Relaxed structures: Sr2ZrMnO6

In Sr2ZrMnO6, one O atom in 24 was replaced by N, F or S. All runs used one cell of 40 atoms, in which the atoms and the lattice relaxed.

Sr2ZrMnO6 (Fm-3m), spin-polarized, not the ground state, relaxed in r2SCAN:
{"group": "Fm-3m", "cell": {"a": 7.913}, "sites": [["Mn", "4a", 0, 0, 0], ["O", "24e", 0, 0, 0.2391], ["Sr", "8c", 0.25, 0.25, 0.25], ["Zr", "4b", 0, 0, 0.5]]}

Sr2ZrMnO6 (Fm-3m), spin-polarized, not the ground state, relaxed in r2SCAN+rVV10:
{"group": "Fm-3m", "cell": {"a": 7.891}, "sites": [["Mn", "4a", 0, 0, 0], ["O", "24e", 0, 0, 0.239], ["Sr", "8c", 0.25, 0.25, 0.25], ["Zr", "4b", 0, 0, 0.5]]}

Sr2ZrMnO6 (Fm-3m), spin-polarized, not the ground state, relaxed in r2SCAN0:
{"group": "Fm-3m", "cell": {"a": 7.864}, "sites": [["Mn", "4a", 0, 0, 0], ["O", "24e", 0, 0, 0.2388], ["Sr", "8c", 0.25, 0.25, 0.25], ["Zr", "4b", 0, 0, 0.5]]}

N substituting for O in Sr2ZrMnO6 (Fm-3m), 1 in 24, spin-polarized, not the ground state, relaxed in r2SCAN:
{"group": "P4mm", "cell": {"a": 7.917, "c": 7.934}, "sites": [["Mn", "1a", 0, 0, 0.0004], ["Mn", "1b", 0.5, 0.5, 0.0119], ["Mn", "2c", 0, 0.5, 0.4992], ["N", "1b", 0.5, 0.5, 0.2298], ["O", "1a", 0, 0, 0.2399], ["O", "1a", 0, 0, 0.7619], ["O", "1b", 0.5, 0.5, 0.758], ["O", "2c", 0, 0.5, 0.2603], ["O", "2c", 0, 0.5, 0.738], ["O", "4e", 0, 0.2388, 0.0005], ["O", "4e", 0, 0.2608, 0.4993], ["O", "4f", 0.2387, 0.5, 0.4976], ["O", "4f", 0.2598, 0.5, 0.9971], ["Sr", "4d", 0.2469, 0.2469, 0.2514], ["Sr", "4d", 0.2515, 0.2515, 0.7526], ["Zr", "1a", 0, 0, 0.5029], ["Zr", "1b", 0.5, 0.5, 0.5059], ["Zr", "2c", 0, 0.5, 0.9999]]}

N substituting for O in Sr2ZrMnO6 (Fm-3m), 1 in 24, spin-polarized, not the ground state, relaxed in PBEsol:
{"group": "P4mm", "cell": {"a": 7.873, "c": 7.894}, "sites": [["Mn", "1a", 0, 0, 0.0006], ["Mn", "1b", 0.5, 0.5, 0.017], ["Mn", "2c", 0, 0.5, 0.4989], ["N", "1b", 0.5, 0.5, 0.2293], ["O", "1a", 0, 0, 0.2399], ["O", "1a", 0, 0, 0.7622], ["O", "1b", 0.5, 0.5, 0.7584], ["O", "2c", 0, 0.5, 0.2602], ["O", "2c", 0, 0.5, 0.7375], ["O", "4e", 0, 0.2388, 0.0005], ["O", "4e", 0, 0.261, 0.4989], ["O", "4f", 0.2385, 0.5, 0.4969], ["O", "4f", 0.2603, 0.5, 0.9962], ["Sr", "4d", 0.2468, 0.2468, 0.2519], ["Sr", "4d", 0.2521, 0.2521, 0.7532], ["Zr", "1a", 0, 0, 0.5032], ["Zr", "1b", 0.5, 0.5, 0.5065], ["Zr", "2c", 0, 0.5, 0.9997]]}

N substituting for O in Sr2ZrMnO6 (Fm-3m), 1 in 24, spin-polarized, not the ground state, relaxed in r2SCAN+rVV10:
{"group": "P4mm", "cell": {"a": 7.896, "c": 7.912}, "sites": [["Mn", "1a", 0, 0, 0.0004], ["Mn", "1b", 0.5, 0.5, 0.0113], ["Mn", "2c", 0, 0.5, 0.4992], ["N", "1b", 0.5, 0.5, 0.2304], ["O", "1a", 0, 0, 0.2398], ["O", "1a", 0, 0, 0.7619], ["O", "1b", 0.5, 0.5, 0.7587], ["O", "2c", 0, 0.5, 0.2604], ["O", "2c", 0, 0.5, 0.738], ["O", "4e", 0, 0.2388, 0.0005], ["O", "4e", 0, 0.2609, 0.4994], ["O", "4f", 0.2386, 0.5, 0.4978], ["O", "4f", 0.2599, 0.5, 0.997], ["Sr", "4d", 0.247, 0.247, 0.2513], ["Sr", "4d", 0.2514, 0.2514, 0.7525], ["Zr", "1a", 0, 0, 0.5027], ["Zr", "1b", 0.5, 0.5, 0.5058], ["Zr", "2c", 0, 0.5, 0.9999]]}

F substituting for O in Sr2ZrMnO6 (Fm-3m), 1 in 24, spin-polarized, not the ground state, relaxed in r2SCAN:
{"group": "P4mm", "cell": {"a": 7.915, "c": 8.033}, "sites": [["F", "1b", 0.5, 0.5, 0.2524], ["Mn", "1a", 0, 0, 0.9994], ["Mn", "1b", 0.5, 0.5, 0.9936], ["Mn", "2c", 0, 0.5, 0.4979], ["O", "1a", 0, 0, 0.239], ["O", "1a", 0, 0, 0.7605], ["O", "1b", 0.5, 0.5, 0.7489], ["O", "2c", 0, 0.5, 0.2609], ["O", "2c", 0, 0.5, 0.7382], ["O", "4e", 0, 0.2382, 0.9991], ["O", "4e", 0, 0.2605, 0.4995], ["O", "4f", 0.2392, 0.5, 0.4938], ["O", "4f", 0.2581, 0.5, 0.0059], ["Sr", "4d", 0.247, 0.247, 0.2495], ["Sr", "4d", 0.2484, 0.2484, 0.7521], ["Zr", "1a", 0, 0, 0.5007], ["Zr", "1b", 0.5, 0.5, 0.5117], ["Zr", "2c", 0, 0.5, 0.0004]]}

F substituting for O in Sr2ZrMnO6 (Fm-3m), 1 in 24, spin-polarized, not the ground state, relaxed in PBEsol:
{"group": "P4mm", "cell": {"a": 7.876, "c": 7.901}, "sites": [["F", "1b", 0.5, 0.5, 0.2407], ["Mn", "1a", 0, 0, 0.0001], ["Mn", "1b", 0.5, 0.5, 0.9901], ["Mn", "2c", 0, 0.5, 0.4985], ["O", "1a", 0, 0, 0.2396], ["O", "1a", 0, 0, 0.7612], ["O", "1b", 0.5, 0.5, 0.7622], ["O", "2c", 0, 0.5, 0.26], ["O", "2c", 0, 0.5, 0.7384], ["O", "4e", 0, 0.2389, 0], ["O", "4e", 0, 0.2606, 0.4994], ["O", "4f", 0.2412, 0.5, 0.4956], ["O", "4f", 0.2623, 0.5, 0.0015], ["Sr", "4d", 0.2443, 0.2443, 0.2514], ["Sr", "4d", 0.2461, 0.2461, 0.7517], ["Zr", "1a", 0, 0, 0.5013], ["Zr", "1b", 0.5, 0.5, 0.5125], ["Zr", "2c", 0, 0.5, 0.0001]]}

F substituting for O in Sr2ZrMnO6 (Fm-3m), 1 in 24, spin-polarized, not the ground state, relaxed in HSE06:
{"group": "P4mm", "cell": {"a": 7.895, "c": 8.02}, "sites": [["F", "1b", 0.5, 0.5, 0.253], ["Mn", "1a", 0, 0, 0.9994], ["Mn", "1b", 0.5, 0.5, 0.9939], ["Mn", "2c", 0, 0.5, 0.4978], ["O", "1a", 0, 0, 0.239], ["O", "1a", 0, 0, 0.7605], ["O", "1b", 0.5, 0.5, 0.7478], ["O", "2c", 0, 0.5, 0.261], ["O", "2c", 0, 0.5, 0.7382], ["O", "4e", 0, 0.2381, 0.9992], ["O", "4e", 0, 0.2604, 0.4994], ["O", "4f", 0.2391, 0.5, 0.4939], ["O", "4f", 0.2578, 0.5, 0.0057], ["Sr", "4d", 0.2464, 0.2464, 0.2495], ["Sr", "4d", 0.2486, 0.2486, 0.7521], ["Zr", "1a", 0, 0, 0.501], ["Zr", "1b", 0.5, 0.5, 0.5115], ["Zr", "2c", 0, 0.5, 0.0004]]}

F substituting for O in Sr2ZrMnO6 (Fm-3m), 1 in 24, spin-polarized, not the ground state, relaxed in r2SCAN0:
{"group": "P4mm", "cell": {"a": 7.869, "c": 7.985}, "sites": [["F", "1b", 0.5, 0.5, 0.2526], ["Mn", "1a", 0, 0, 0.9993], ["Mn", "1b", 0.5, 0.5, 0.9946], ["Mn", "2c", 0, 0.5, 0.4977], ["O", "1a", 0, 0, 0.2387], ["O", "1a", 0, 0, 0.7606], ["O", "1b", 0.5, 0.5, 0.7482], ["O", "2c", 0, 0.5, 0.2613], ["O", "2c", 0, 0.5, 0.7378], ["O", "4e", 0, 0.2379, 0.9991], ["O", "4e", 0, 0.2607, 0.4994], ["O", "4f", 0.2389, 0.5, 0.4937], ["O", "4f", 0.2579, 0.5, 0.0063], ["Sr", "4d", 0.2468, 0.2468, 0.2494], ["Sr", "4d", 0.2485, 0.2485, 0.752], ["Zr", "1a", 0, 0, 0.5007], ["Zr", "1b", 0.5, 0.5, 0.5116], ["Zr", "2c", 0, 0.5, 0.0003]]}

S substituting for O in Sr2ZrMnO6 (Fm-3m), 1 in 24, spin-polarized, not the ground state, relaxed in r2SCAN:
{"group": "P4mm", "cell": {"a": 7.903, "c": 8.207}, "sites": [["Mn", "1a", 0, 0, 0.005], ["Mn", "1b", 0.5, 0.5, 0.9702], ["Mn", "2c", 0, 0.5, 0.5065], ["O", "1a", 0, 0, 0.2446], ["O", "1a", 0, 0, 0.7648], ["O", "1b", 0.5, 0.5, 0.7508], ["O", "2c", 0, 0.5, 0.258], ["O", "2c", 0, 0.5, 0.7374], ["O", "4e", 0, 0.2383, 0.0052], ["O", "4e", 0, 0.2597, 0.5006], ["O", "4f", 0.2375, 0.5, 0.5086], ["O", "4f", 0.2589, 0.5, 0.972], ["S", "1b", 0.5, 0.5, 0.228], ["Sr", "4d", 0.2387, 0.2387, 0.2605], ["Sr", "4d", 0.2495, 0.2495, 0.7541], ["Zr", "1a", 0, 0, 0.5113], ["Zr", "1b", 0.5, 0.5, 0.5158], ["Zr", "2c", 0, 0.5, 0.0009]]}

S substituting for O in Sr2ZrMnO6 (Fm-3m), 1 in 24, spin-polarized, not the ground state, relaxed in PBEsol:
{"group": "P4mm", "cell": {"a": 7.863, "c": 8.158}, "sites": [["Mn", "1a", 0, 0, 0.0056], ["Mn", "1b", 0.5, 0.5, 0.9699], ["Mn", "2c", 0, 0.5, 0.5059], ["O", "1a", 0, 0, 0.2451], ["O", "1a", 0, 0, 0.7654], ["O", "1b", 0.5, 0.5, 0.7502], ["O", "2c", 0, 0.5, 0.2585], ["O", "2c", 0, 0.5, 0.7376], ["O", "4e", 0, 0.2382, 0.0057], ["O", "4e", 0, 0.26, 0.5003], ["O", "4f", 0.2373, 0.5, 0.5078], ["O", "4f", 0.2591, 0.5, 0.9716], ["S", "1b", 0.5, 0.5, 0.2269], ["Sr", "4d", 0.2387, 0.2387, 0.2613], ["Sr", "4d", 0.2497, 0.2497, 0.7545], ["Zr", "1a", 0, 0, 0.5116], ["Zr", "1b", 0.5, 0.5, 0.5144], ["Zr", "2c", 0, 0.5, 0.0009]]}

S substituting for O in Sr2ZrMnO6 (Fm-3m), 1 in 24, spin-polarized, not the ground state, relaxed in r2SCAN+rVV10:
{"group": "P4mm", "cell": {"a": 7.883, "c": 8.177}, "sites": [["Mn", "1a", 0, 0, 0.0049], ["Mn", "1b", 0.5, 0.5, 0.9706], ["Mn", "2c", 0, 0.5, 0.506], ["O", "1a", 0, 0, 0.2446], ["O", "1a", 0, 0, 0.7651], ["O", "1b", 0.5, 0.5, 0.7511], ["O", "2c", 0, 0.5, 0.2587], ["O", "2c", 0, 0.5, 0.7378], ["O", "4e", 0, 0.2383, 0.0053], ["O", "4e", 0, 0.2598, 0.5006], ["O", "4f", 0.2374, 0.5, 0.5087], ["O", "4f", 0.259, 0.5, 0.9726], ["S", "1b", 0.5, 0.5, 0.2283], ["Sr", "4d", 0.2389, 0.2389, 0.2598], ["Sr", "4d", 0.2494, 0.2494, 0.7537], ["Zr", "1a", 0, 0, 0.5108], ["Zr", "1b", 0.5, 0.5, 0.5157], ["Zr", "2c", 0, 0.5, 0.0005]]}

S substituting for O in Sr2ZrMnO6 (Fm-3m), 1 in 24, spin-polarized, not the ground state, relaxed in HSE06:
{"group": "P4mm", "cell": {"a": 7.879, "c": 8.191}, "sites": [["Mn", "1a", 0, 0, 0.0048], ["Mn", "1b", 0.5, 0.5, 0.9697], ["Mn", "2c", 0, 0.5, 0.5067], ["O", "1a", 0, 0, 0.2441], ["O", "1a", 0, 0, 0.7646], ["O", "1b", 0.5, 0.5, 0.7505], ["O", "2c", 0, 0.5, 0.2576], ["O", "2c", 0, 0.5, 0.737], ["O", "4e", 0, 0.2384, 0.0048], ["O", "4e", 0, 0.2597, 0.5007], ["O", "4f", 0.2375, 0.5, 0.5085], ["O", "4f", 0.2589, 0.5, 0.9723], ["S", "1b", 0.5, 0.5, 0.2281], ["Sr", "4d", 0.2389, 0.2389, 0.2608], ["Sr", "4d", 0.2495, 0.2495, 0.7545], ["Zr", "1a", 0, 0, 0.5113], ["Zr", "1b", 0.5, 0.5, 0.516], ["Zr", "2c", 0, 0.5, 0.0009]]}

S substituting for O in Sr2ZrMnO6 (Fm-3m), 1 in 24, spin-polarized, not the ground state, relaxed in r2SCAN0:
{"group": "P4mm", "cell": {"a": 7.854, "c": 8.157}, "sites": [["Mn", "1a", 0, 0, 0.0045], ["Mn", "1b", 0.5, 0.5, 0.97], ["Mn", "2c", 0, 0.5, 0.5062], ["O", "1a", 0, 0, 0.244], ["O", "1a", 0, 0, 0.7652], ["O", "1b", 0.5, 0.5, 0.7509], ["O", "2c", 0, 0.5, 0.2587], ["O", "2c", 0, 0.5, 0.7372], ["O", "4e", 0, 0.2382, 0.005], ["O", "4e", 0, 0.2599, 0.5009], ["O", "4f", 0.2372, 0.5, 0.5088], ["O", "4f", 0.2592, 0.5, 0.9728], ["S", "1b", 0.5, 0.5, 0.2284], ["Sr", "4d", 0.2389, 0.2389, 0.2601], ["Sr", "4d", 0.2493, 0.2493, 0.7539], ["Zr", "1a", 0, 0, 0.5108], ["Zr", "1b", 0.5, 0.5, 0.5161], ["Zr", "2c", 0, 0.5, 0.0003]]}
